Relaxed structures: Na2YBiO4

In Na2YBiO4, every Bi atom was replaced by As, In or Sb. Each began in the structure of Na2YBiO4, and the atoms and the lattice relaxed within its symmetry.

Na2YBiO4 (P2/m), relaxed in optB86b-vdW (VASP):
{"group": "P2/m", "cell": {"a": 5.908, "b": 3.45, "c": 6.017, "beta": 109.7}, "sites": [["Bi", "1g", 0.5, 0, 0.5], ["Na", "1a", 0, 0, 0], ["Na", "1f", 0, 0.5, 0.5], ["O", "2m", 0.2826, 0, 0.7727], ["O", "2n", 0.2719, 0.5, 0.2426], ["Y", "1e", 0.5, 0.5, 0]]}

Na2YBiO4 (P2/m), relaxed in vdW-DF2 (VASP):
{"group": "P2/m", "cell": {"a": 6.016, "b": 3.529, "c": 6.149, "beta": 109.87}, "sites": [["Bi", "1g", 0.5, 0, 0.5], ["Na", "1a", 0, 0, 0], ["Na", "1f", 0, 0.5, 0.5], ["O", "2m", 0.2826, 0, 0.7733], ["O", "2n", 0.2724, 0.5, 0.2418], ["Y", "1e", 0.5, 0.5, 0]]}

Na2YBiO4 (P2/m), relaxed in r2SCAN+D3(BJ) (our DFT code):
{"group": "P2/m", "cell": {"a": 5.843, "b": 3.436, "c": 5.992, "beta": 109.84}, "sites": [["Bi", "1g", 0.5, 0, 0.5], ["Na", "1a", 0, 0, 0], ["Na", "1f", 0, 0.5, 0.5], ["O", "2m", 0.2814, 0, 0.7712], ["O", "2n", 0.2714, 0.5, 0.2434], ["Y", "1e", 0.5, 0.5, 0]]}

Na2YBiO4 (P2/m), relaxed in r2SCANh (our DFT code):
{"group": "P2/m", "cell": {"a": 5.881, "b": 3.443, "c": 6.003, "beta": 109.76}, "sites": [["Bi", "1g", 0.5, 0, 0.5], ["Na", "1a", 0, 0, 0], ["Na", "1f", 0, 0.5, 0.5], ["O", "2m", 0.2839, 0, 0.7715], ["O", "2n", 0.2745, 0.5, 0.2449], ["Y", "1e", 0.5, 0.5, 0]]}

Na2YBiO4 (P2/m), relaxed in WC (SIESTA):
{"group": "P2/m", "cell": {"a": 5.928, "b": 3.449, "c": 6.019, "beta": 109.66}, "sites": [["Bi", "1g", 0.5, 0, 0.5], ["Na", "1a", 0, 0, 0], ["Na", "1f", 0, 0.5, 0.5], ["O", "2m", 0.284, 0, 0.7743], ["O", "2n", 0.2723, 0.5, 0.2411], ["Y", "1e", 0.5, 0.5, 0]]}

Na2YAsO4 (P2/m), unstable to distortion according to a learned potential, relaxed in optB86b-vdW (VASP):
{"group": "P2/m", "cell": {"a": 5.706, "b": 3.324, "c": 5.802, "beta": 109.06}, "sites": [["As", "1g", 0.5, 0, 0.5], ["Na", "1a", 0, 0, 0], ["Na", "1e", 0.5, 0.5, 0], ["O", "2m", 0.2444, 0, 0.7145], ["O", "2n", 0.2647, 0.5, 0.2814], ["Y", "1f", 0, 0.5, 0.5]]}

Na2YAsO4 (P2/m), unstable to distortion according to a learned potential, relaxed in vdW-DF2 (VASP):
{"group": "P2/m", "cell": {"a": 5.827, "b": 3.401, "c": 5.901, "beta": 109.1}, "sites": [["As", "1g", 0.5, 0, 0.5], ["Na", "1a", 0, 0, 0], ["Na", "1e", 0.5, 0.5, 0], ["O", "2m", 0.242, 0, 0.7151], ["O", "2n", 0.2626, 0.5, 0.2796], ["Y", "1f", 0, 0.5, 0.5]]}

Na2YAsO4 (P2/m), unstable to distortion according to a learned potential, relaxed in r2SCAN+D3(BJ) (our DFT code):
{"group": "P2/m", "cell": {"a": 5.674, "b": 3.308, "c": 5.742, "beta": 109.15}, "sites": [["As", "1g", 0.5, 0, 0.5], ["Na", "1a", 0, 0, 0], ["Na", "1e", 0.5, 0.5, 0], ["O", "2m", 0.2463, 0, 0.7153], ["O", "2n", 0.2653, 0.5, 0.2804], ["Y", "1f", 0, 0.5, 0.5]]}

Na2YAsO4 (P2/m), unstable to distortion according to a learned potential, relaxed in r2SCANh (our DFT code):
{"group": "P2/m", "cell": {"a": 5.683, "b": 3.312, "c": 5.771, "beta": 109.05}, "sites": [["As", "1g", 0.5, 0, 0.5], ["Na", "1a", 0, 0, 0], ["Na", "1e", 0.5, 0.5, 0], ["O", "2m", 0.2462, 0, 0.7129], ["O", "2n", 0.2667, 0.5, 0.2831], ["Y", "1f", 0, 0.5, 0.5]]}

Na2YAsO4 (P2/m), unstable to distortion according to a learned potential, relaxed in HSE06 (our DFT code):
{"group": "P2/m", "cell": {"a": 5.689, "b": 3.312, "c": 5.804, "beta": 108.93}, "sites": [["As", "1g", 0.5, 0, 0.5], ["Na", "1a", 0, 0, 0], ["Na", "1e", 0.5, 0.5, 0], ["O", "2m", 0.2459, 0, 0.7103], ["O", "2n", 0.2681, 0.5, 0.2862], ["Y", "1f", 0, 0.5, 0.5]]}

Na2YAsO4 (P2/m), unstable to distortion according to a learned potential, relaxed in WC (SIESTA):
{"group": "P2/m", "cell": {"a": 5.71, "b": 3.323, "c": 5.819, "beta": 109.01}, "sites": [["As", "1g", 0.5, 0, 0.5], ["Na", "1a", 0, 0, 0], ["Na", "1e", 0.5, 0.5, 0], ["O", "2m", 0.2427, 0, 0.7135], ["O", "2n", 0.2644, 0.5, 0.2826], ["Y", "1f", 0, 0.5, 0.5]]}

Na2YInO4 (P2/m), relaxed in PBEsol (our DFT code):
{"group": "P2/m", "cell": {"a": 5.69, "b": 3.323, "c": 5.846, "beta": 109.25}, "sites": [["In", "1g", 0.5, 0, 0.5], ["Na", "1a", 0, 0, 0], ["Na", "1e", 0.5, 0.5, 0], ["O", "2m", 0.24, 0, 0.7153], ["O", "2n", 0.269, 0.5, 0.2849], ["Y", "1f", 0, 0.5, 0.5]]}

Na2YInO4 (P2/m), relaxed in optB86b-vdW (VASP):
{"group": "P2/m", "cell": {"a": 5.718, "b": 3.339, "c": 5.85, "beta": 109.35}, "sites": [["In", "1g", 0.5, 0, 0.5], ["Na", "1a", 0, 0, 0], ["Na", "1e", 0.5, 0.5, 0], ["O", "2m", 0.2403, 0, 0.7173], ["O", "2n", 0.2675, 0.5, 0.2827], ["Y", "1f", 0, 0.5, 0.5]]}

Na2YInO4 (P2/m), relaxed in vdW-DF2 (VASP):
{"group": "P2/m", "cell": {"a": 5.852, "b": 3.413, "c": 5.94, "beta": 109.41}, "sites": [["In", "1g", 0.5, 0, 0.5], ["Na", "1a", 0, 0, 0], ["Na", "1e", 0.5, 0.5, 0], ["O", "2m", 0.2387, 0, 0.7172], ["O", "2n", 0.266, 0.5, 0.2821], ["Y", "1f", 0, 0.5, 0.5]]}

Na2YInO4 (P2/m), relaxed in r2SCAN+D3(BJ) (our DFT code):
{"group": "P2/m", "cell": {"a": 5.688, "b": 3.318, "c": 5.785, "beta": 109.41}, "sites": [["In", "1g", 0.5, 0, 0.5], ["Na", "1a", 0, 0, 0], ["Na", "1e", 0.5, 0.5, 0], ["O", "2m", 0.2429, 0, 0.7176], ["O", "2n", 0.269, 0.5, 0.283], ["Y", "1f", 0, 0.5, 0.5]]}

Na2YInO4 (P2/m), relaxed in r2SCANh (our DFT code):
{"group": "P2/m", "cell": {"a": 5.697, "b": 3.322, "c": 5.812, "beta": 109.31}, "sites": [["In", "1g", 0.5, 0, 0.5], ["Na", "1a", 0, 0, 0], ["Na", "1e", 0.5, 0.5, 0], ["O", "2m", 0.2427, 0, 0.7154], ["O", "2n", 0.2702, 0.5, 0.2854], ["Y", "1f", 0, 0.5, 0.5]]}

Na2YInO4 (P2/m), relaxed in HSE06 (our DFT code):
{"group": "P2/m", "cell": {"a": 5.703, "b": 3.326, "c": 5.848, "beta": 109.19}, "sites": [["In", "1g", 0.5, 0, 0.5], ["Na", "1a", 0, 0, 0], ["Na", "1e", 0.5, 0.5, 0], ["O", "2m", 0.2414, 0, 0.7134], ["O", "2n", 0.2705, 0.5, 0.2871], ["Y", "1f", 0, 0.5, 0.5]]}

Na2YInO4 (P2/m), relaxed in WC (SIESTA):
{"group": "P2/m", "cell": {"a": 5.718, "b": 3.338, "c": 5.869, "beta": 109.26}, "sites": [["In", "1g", 0.5, 0, 0.5], ["Na", "1a", 0, 0, 0], ["Na", "1e", 0.5, 0.5, 0], ["O", "2m", 0.2387, 0, 0.716], ["O", "2n", 0.2672, 0.5, 0.2835], ["Y", "1f", 0, 0.5, 0.5]]}

Na2YSbO4 (P2/m), unstable to distortion according to a learned potential, relaxed in optB86b-vdW (VASP):
{"group": "P2/m", "cell": {"a": 5.862, "b": 3.413, "c": 5.943, "beta": 109.5}, "sites": [["Na", "1a", 0, 0, 0], ["Na", "1f", 0, 0.5, 0.5], ["O", "2m", 0.2845, 0, 0.7674], ["O", "2n", 0.2757, 0.5, 0.2496], ["Sb", "1g", 0.5, 0, 0.5], ["Y", "1e", 0.5, 0.5, 0]]}

Na2YSbO4 (P2/m), unstable to distortion according to a learned potential, relaxed in vdW-DF2 (VASP):
{"group": "P2/m", "cell": {"a": 5.97, "b": 3.49, "c": 6.066, "beta": 109.62}, "sites": [["Na", "1a", 0, 0, 0], ["Na", "1f", 0, 0.5, 0.5], ["O", "2m", 0.2841, 0, 0.7686], ["O", "2n", 0.2756, 0.5, 0.2489], ["Sb", "1g", 0.5, 0, 0.5], ["Y", "1e", 0.5, 0.5, 0]]}

Na2YSbO4 (P2/m), unstable to distortion according to a learned potential, relaxed in r2SCAN+D3(BJ) (our DFT code):
{"group": "P2/m", "cell": {"a": 5.797, "b": 3.4, "c": 5.921, "beta": 109.62}, "sites": [["Na", "1a", 0, 0, 0], ["Na", "1f", 0, 0.5, 0.5], ["O", "2m", 0.2833, 0, 0.7663], ["O", "2n", 0.2749, 0.5, 0.2499], ["Sb", "1g", 0.5, 0, 0.5], ["Y", "1e", 0.5, 0.5, 0]]}

Na2YSbO4 (P2/m), unstable to distortion according to a learned potential, relaxed in r2SCANh (our DFT code):
{"group": "P2/m", "cell": {"a": 5.835, "b": 3.406, "c": 5.931, "beta": 109.55}, "sites": [["Na", "1a", 0, 0, 0], ["Na", "1f", 0, 0.5, 0.5], ["O", "2m", 0.2858, 0, 0.7666], ["O", "2n", 0.2779, 0.5, 0.2513], ["Sb", "1g", 0.5, 0, 0.5], ["Y", "1e", 0.5, 0.5, 0]]}

Na2YSbO4 (P2/m), unstable to distortion according to a learned potential, relaxed in HSE06 (our DFT code):
{"group": "P2/m", "cell": {"a": 5.877, "b": 3.408, "c": 5.933, "beta": 109.42}, "sites": [["Na", "1a", 0, 0, 0], ["Na", "1f", 0, 0.5, 0.5], ["O", "2m", 0.2883, 0, 0.7671], ["O", "2n", 0.2805, 0.5, 0.2524], ["Sb", "1g", 0.5, 0, 0.5], ["Y", "1e", 0.5, 0.5, 0]]}

Na2YSbO4 (P2/m), unstable to distortion according to a learned potential, relaxed in WC (SIESTA):
{"group": "P2/m", "cell": {"a": 5.882, "b": 3.413, "c": 5.947, "beta": 109.41}, "sites": [["Na", "1a", 0, 0, 0], ["Na", "1f", 0, 0.5, 0.5], ["O", "2m", 0.2857, 0, 0.7695], ["O", "2n", 0.2758, 0.5, 0.248], ["Sb", "1g", 0.5, 0, 0.5], ["Y", "1e", 0.5, 0.5, 0]]}

Na2YInO4 (P2/m), held on the lattice of Na2YBiO4, relaxed in r2SCAN (our DFT code):
{"group": "P2/m", "cell": {"a": 5.896, "b": 3.449, "c": 6.014, "beta": 109.74}, "sites": [["In", "1g", 0.5, 0, 0.5], ["Na", "1a", 0, 0, 0], ["Na", "1f", 0, 0.5, 0.5], ["O", "2m", 0.2945, 0, 0.7625], ["O", "2n", 0.2938, 0.5, 0.2729], ["Y", "1e", 0.5, 0.5, 0]]}

Na2YInO4 (P2/m), held on the lattice of Na2YBiO4, relaxed in PBEsol (our DFT code):
{"group": "P2/m", "cell": {"a": 5.908, "b": 3.435, "c": 5.992, "beta": 109.62}, "sites": [["In", "1g", 0.5, 0, 0.5], ["Na", "1a", 0, 0, 0], ["Na", "1f", 0, 0.5, 0.5], ["O", "2m", 0.2946, 0, 0.7651], ["O", "2n", 0.2944, 0.5, 0.2725], ["Y", "1e", 0.5, 0.5, 0]]}

Na2YInO4 (P2/m), held on the lattice of Na2YBiO4, relaxed in optB86b-vdW (VASP):
{"group": "P2/m", "cell": {"a": 5.908, "b": 3.45, "c": 6.017, "beta": 109.7}, "sites": [["In", "1g", 0.5, 0, 0.5], ["Na", "1a", 0, 0, 0], ["Na", "1f", 0, 0.5, 0.5], ["O", "2m", 0.2919, 0, 0.7648], ["O", "2n", 0.2915, 0.5, 0.2707], ["Y", "1e", 0.5, 0.5, 0]]}

Na2YInO4 (P2/m), held on the lattice of Na2YBiO4, relaxed in vdW-DF2 (VASP):
{"group": "P2/m", "cell": {"a": 6.016, "b": 3.529, "c": 6.15, "beta": 109.87}, "sites": [["In", "1g", 0.5, 0, 0.5], ["Na", "1a", 0, 0, 0], ["Na", "1f", 0, 0.5, 0.5], ["O", "2m", 0.2913, 0, 0.7665], ["O", "2n", 0.2907, 0.5, 0.2685], ["Y", "1e", 0.5, 0.5, 0]]}

Na2YInO4 (P2/m), held on the lattice of Na2YBiO4, relaxed in r2SCAN+D3(BJ) (our DFT code):
{"group": "P2/m", "cell": {"a": 5.843, "b": 3.436, "c": 5.992, "beta": 109.84}, "sites": [["In", "1g", 0.5, 0, 0.5], ["Na", "1a", 0, 0, 0], ["Na", "1f", 0, 0.5, 0.5], ["O", "2m", 0.2925, 0, 0.7617], ["O", "2n", 0.2918, 0.5, 0.2722], ["Y", "1e", 0.5, 0.5, 0]]}

Na2YInO4 (P2/m), held on the lattice of Na2YBiO4, relaxed in r2SCANh (our DFT code):
{"group": "P2/m", "cell": {"a": 5.881, "b": 3.443, "c": 6.003, "beta": 109.76}, "sites": [["In", "1g", 0.5, 0, 0.5], ["Na", "1a", 0, 0, 0], ["Na", "1f", 0, 0.5, 0.5], ["O", "2m", 0.2952, 0, 0.7619], ["O", "2n", 0.2945, 0.5, 0.2735], ["Y", "1e", 0.5, 0.5, 0]]}

Na2YInO4 (P2/m), held on the lattice of Na2YBiO4, relaxed in HSE06 (our DFT code):
{"group": "P2/m", "cell": {"a": 5.924, "b": 3.445, "c": 6.007, "beta": 109.65}, "sites": [["In", "1g", 0.5, 0, 0.5], ["Na", "1a", 0, 0, 0], ["Na", "1f", 0, 0.5, 0.5], ["O", "2m", 0.2968, 0, 0.7632], ["O", "2n", 0.2962, 0.5, 0.2737], ["Y", "1e", 0.5, 0.5, 0]]}

Na2YInO4 (P2/m), held on the lattice of Na2YBiO4, relaxed in WC (SIESTA):
{"group": "P2/m", "cell": {"a": 5.928, "b": 3.449, "c": 6.019, "beta": 109.65}, "sites": [["In", "1g", 0.5, 0, 0.5], ["Na", "1a", 0, 0, 0], ["Na", "1f", 0, 0.5, 0.5], ["O", "2m", 0.2934, 0, 0.7662], ["O", "2n", 0.2928, 0.5, 0.2705], ["Y", "1e", 0.5, 0.5, 0]]}
